Relaxed structures: AgBiF4

In AgBiF4, every Bi atom was replaced by P or As. Each began in the structure of AgBiF4, and the atoms and the lattice relaxed within its symmetry.

AgBiF4 (Pmn21), relaxed in LDA (GPAW):
{"group": "Pmn2_1", "cell": {"a": 3.643, "b": 6.162, "c": 7.112}, "sites": [["Ag", "2a", 0, 0.0172, 0.8983], ["Bi", "2a", 0, 0.4788, 0.6192], ["F", "2a", 0, 0.1138, 0.5921], ["F", "2a", 0, 0.2793, 0.1389], ["F", "2a", 0, 0.6311, 0.9278], ["F", "2a", 0, 0.6578, 0.3236]]}

AgBiF4 (Pmn21), relaxed in LAK (VASP):
{"group": "Pmn2_1", "cell": {"a": 3.755, "b": 6.429, "c": 7.295}, "sites": [["Ag", "2a", 0, 0.0096, 0.9013], ["Bi", "2a", 0, 0.4812, 0.6159], ["F", "2a", 0, 0.1251, 0.5944], ["F", "2a", 0, 0.2814, 0.1377], ["F", "2a", 0, 0.6252, 0.9283], ["F", "2a", 0, 0.6529, 0.3223]]}

AgAsF4 (Pmn21), unstable to distortion according to a learned potential, relaxed in LDA (GPAW):
{"group": "Pmn2_1", "cell": {"a": 3.442, "b": 5.809, "c": 7.17}, "sites": [["Ag", "2a", 0, 0.9923, 0.8699], ["As", "2a", 0, 0.5138, 0.581], ["F", "2a", 0, 0.1656, 0.5797], ["F", "2a", 0, 0.2486, 0.154], ["F", "2a", 0, 0.5917, 0.9524], ["F", "2a", 0, 0.681, 0.363]]}
